Relaxed structures: HfZrO4

In HfZrO4, one Zr atom in 4 was replaced by Si, Sc or Bi. All runs used one cell of 24 atoms, in which the atoms and the lattice relaxed.

Si substituting for Zr in HfZrO4 (P-4m2), 1 in 4, relaxed in PBE (Quantum ESPRESSO):
{"group": "I-4m2", "cell": {"a": 7.199, "c": 10.222}, "sites": [["Hf", "8g", 0.2454, 0.2454, 0.5], ["O", "8i", 0, 0.2026, 0.4006], ["O", "8i", 0, 0.2101, 0.8974], ["O", "8i", 0, 0.2749, 0.6381], ["O", "8i", 0, 0.3064, 0.1542], ["Si", "2c", 0, 0.5, 0.25], ["Zr", "2d", 0, 0.5, 0.75], ["Zr", "4e", 0, 0, 0.2542]]}

Sc substituting for Zr in HfZrO4 (P-4m2), 1 in 4, relaxed in PBE (Quantum ESPRESSO):
{"group": "I-4m2", "cell": {"a": 7.239, "c": 10.448}, "sites": [["Hf", "8g", 0.25, 0.25, 0.5], ["O", "8i", 0, 0.2434, 0.4058], ["O", "8i", 0, 0.2493, 0.1511], ["O", "8i", 0, 0.251, 0.6532], ["O", "8i", 0, 0.2524, 0.9038], ["Sc", "2c", 0, 0.5, 0.25], ["Zr", "2d", 0, 0.5, 0.75], ["Zr", "4e", 0, 0, 0.2492]]}

Bi substituting for Zr in HfZrO4 (P-4m2), 1 in 4, spin-polarized, relaxed in PBE (Quantum ESPRESSO):
{"group": "I-4m2", "cell": {"a": 7.279, "c": 10.68}, "sites": [["Bi", "2c", 0, 0.5, 0.25], ["Hf", "8g", 0.2484, 0.2484, 0], ["O", "8i", 0, 0.2362, 0.1456], ["O", "8i", 0, 0.2439, 0.4077], ["O", "8i", 0, 0.2489, 0.6557], ["O", "8i", 0, 0.2608, 0.9063], ["Zr", "2d", 0, 0.5, 0.75], ["Zr", "4e", 0, 0, 0.2554]]}
